Relaxed structures: Cr2Fe5Pd3

Shear strain was applied to Cr2Fe5Pd3 between [001] and [010]. The strain is the decrease of the right angle between them, in hundredths of a radian. Indices refer to the conventional cell of the ordered crystal (P2/m). On the tetragonal axes of the simpler crystal in which Cr and Pd aren't told apart, [001] is of the type <302> and [010] is of the type <100>. Only the atoms relaxed in the strained cells.

Cr2Fe5Pd3 (P2/m), spin-polarized, relaxed in r2SCAN (doubtful):
{"group": "P2/m", "cell": {"a": 4.598, "b": 2.695, "c": 10.921, "beta": 98.06}, "sites": [["Cr", "2n", 0.2114, 0.5, 0.6002], ["Fe", "1d", 0.5, 0, 0], ["Fe", "2m", 0.0876, 0, 0.7963], ["Fe", "2m", 0.2899, 0, 0.4039], ["Pd", "1b", 0, 0.5, 0], ["Pd", "2n", 0.4112, 0.5, 0.2035]]}

Cr2Fe5Pd3 (P2/m), +1.12% shear strain between [001] and [010], spin-polarized, relaxed in r2SCAN (doubtful: the cells may be in different spin or electronic states, so their differences needn't come from the stated change):
{"group": "P-1", "cell": {"a": 2.696, "b": 4.597, "c": 10.922, "alpha": 81.94, "beta": 89.36, "gamma": 89.92}, "sites": [["Cr", "2i", 0.4984, 0.8154, 0.5963], ["Fe", "1c", 0, 0.5, 0], ["Fe", "2i", 0.0003, 0.095, 0.1975], ["Fe", "2i", 0.0013, 0.6959, 0.406], ["Pd", "1d", 0.5, 0, 0], ["Pd", "2i", 0.4997, 0.4096, 0.792]]}

Cr2Fe5Pd3 (P2/m), +1.12% shear strain between [001] and [010], spin-polarized, relaxed in PBEsol (doubtful):
{"group": "P-1", "cell": {"a": 2.603, "b": 4.477, "c": 10.595, "alpha": 83.14, "beta": 89.36, "gamma": 89.92}, "sites": [["Cr", "2i", 0.498, 0.7847, 0.5965], ["Fe", "1c", 0, 0.5, 0], ["Fe", "2i", 0.0005, 0.9138, 0.7864], ["Fe", "2i", 0.0006, 0.7176, 0.4105], ["Pd", "1d", 0.5, 0, 0], ["Pd", "2i", 0.4999, 0.4107, 0.7939]]}

Cr2Fe5Pd3 (P2/m), +2.25% shear strain between [001] and [010], spin-polarized, relaxed in r2SCAN (doubtful: the cells may be in different spin or electronic states, so their differences needn't come from the stated change):
{"group": "P-1", "cell": {"a": 2.696, "b": 4.597, "c": 10.922, "alpha": 81.94, "beta": 88.71, "gamma": 89.83}, "sites": [["Cr", "2i", 0.4966, 0.8154, 0.5962], ["Fe", "1c", 0, 0.5, 0], ["Fe", "2i", 0.0006, 0.0948, 0.1975], ["Fe", "2i", 0.0025, 0.6959, 0.406], ["Pd", "1d", 0.5, 0, 0], ["Pd", "2i", 0.4996, 0.4098, 0.792]]}

Cr2Fe5Pd3 (P2/m), +2.25% shear strain between [001] and [010], spin-polarized, relaxed in PBEsol (doubtful):
{"group": "P-1", "cell": {"a": 2.603, "b": 4.477, "c": 10.596, "alpha": 83.14, "beta": 88.71, "gamma": 89.85}, "sites": [["Cr", "2i", 0.4959, 0.7844, 0.5964], ["Fe", "1c", 0, 0.5, 0], ["Fe", "2i", 0.0009, 0.9138, 0.7863], ["Fe", "2i", 0.0012, 0.7177, 0.4105], ["Pd", "1d", 0.5, 0, 0], ["Pd", "2i", 0.4997, 0.4107, 0.7939]]}

Cr2Fe5Pd3 (P2/m), +3.38% shear strain between [001] and [010], spin-polarized, relaxed in r2SCAN (doubtful):
{"group": "P-1", "cell": {"a": 2.696, "b": 4.597, "c": 10.923, "alpha": 81.94, "beta": 88.06, "gamma": 89.75}, "sites": [["Cr", "2i", 0.4947, 0.8154, 0.5962], ["Fe", "1c", 0, 0.5, 0], ["Fe", "2i", 0.0006, 0.0944, 0.1976], ["Fe", "2i", 0.0037, 0.696, 0.406], ["Pd", "1d", 0.5, 0, 0], ["Pd", "2i", 0.4996, 0.4102, 0.7921]]}

Cr2Fe5Pd3 (P2/m), +3.38% shear strain between [001] and [010], spin-polarized, relaxed in PBEsol (doubtful):
{"group": "P-1", "cell": {"a": 2.603, "b": 4.477, "c": 10.597, "alpha": 83.14, "beta": 88.06, "gamma": 89.77}, "sites": [["Cr", "2i", 0.4938, 0.784, 0.5964], ["Fe", "1c", 0, 0.5, 0], ["Fe", "2i", 0.0014, 0.9139, 0.7862], ["Fe", "2i", 0.0018, 0.718, 0.4106], ["Pd", "1d", 0.5, 0, 0], ["Pd", "2i", 0.4997, 0.4107, 0.7939]]}
